Trigonal Sc2CoAlO6 from first principles

Sc2CoAlO6 was built from Sc2VAlO6 (R3) by replacing V by Co.

r2SCAN: meta-GGA DFT (VASP), gave the structure
HSE06: hybrid DFT (VASP), at the r2SCAN geometry
PBEsol: plane-wave DFT (VASP), relaxed for itself

Computing times, on virtual CPUs of a shared Intel Xeon server
Method | k-points | One run
r2SCAN (VASP) | 8×8×8 | not given
r2SCAN (GPAW) | 8×8×8 | 9.2 min on 8 CPUs
PBEsol (VASP) | 8×8×8 | not given
mBEEF (VASP) | 8×8×8 | not given
HSE06 (VASP) | 4×4×4 | not given
HSE06+BSE (VASP) | 6×6×6 | not given
One run is the wall time to compute the 10-atom cell from scratch, at fixed geometry with those k-points, plus any analysis of its bands, orbitals and charges, which differs between methods. The time of a method with +BSE in its name includes its semilocal bands and screening, but not the run whose gap it borrows.

The properties listed below are for a state with no moment on Co.

The crystal is trigonal (R3). Its primitive cell in JSON:
{"lattice_angstrom": [[2.5412, 1.4671, 4.3769], [-2.5412, 1.4671, 4.3769], [0.0, -2.9343, 4.3769]], "species": ["O", "O", "O", "O", "O", "O", "Al", "Sc", "Sc", "Co"], "fractional": [[0.0632, 0.4333, 0.6576], [0.4333, 0.6576, 0.0632], [0.6576, 0.0632, 0.4333], [0.9301, 0.5672, 0.1527], [0.5672, 0.1527, 0.9301], [0.1527, 0.9301, 0.5672], [0.7878, 0.7878, 0.7878], [0.0038, 0.0038, 0.0038], [0.5067, 0.5067, 0.5067], [0.293, 0.293, 0.293]]}

Method | Band gap (eV) | Formation energy (eV/atom) | Volume per atom (Å³) | Harmonic-mean electron mass (m_e)
r2SCAN | 2.05 | −3.047 | 9.79 | 3.639
HSE06 | 4.30 | n/a | n/a | n/a
PBEsol | 1.19 | −2.819 | 9.68 | 3.942

In r2SCAN the gap is direct; the valence edge is mainly Co d and O p; the conduction edge is mainly Co d. The machine-learned potential SevenNet-l3i5 disagrees on the volume per atom, giving 10.61 Å³. PBEsol+DMFT in the program w2dynamics has no result, as its moments came out too far above those with which the cell was relaxed. Excitons were added by the Bethe-Salpeter equation (HSE06+BSE, in VASP), on r2SCAN bands moved rigidly to the gap of HSE06. In tests, such excitons' binding energies lay 10 to 90% above those of published calculations. The ions are held still. In a polar crystal their screening weakens the real binding, at times severalfold if it is well under 1 eV. In HSE06+BSE, the lowest direct exciton's binding energy is 2.52 eV. The binding energy counts from the smallest direct gap, and that exciton is dark or weak.

At 0 K, the machine-learned potential SevenNet-l3i5 finds no imaginary vibration in a supercell of 80 atoms.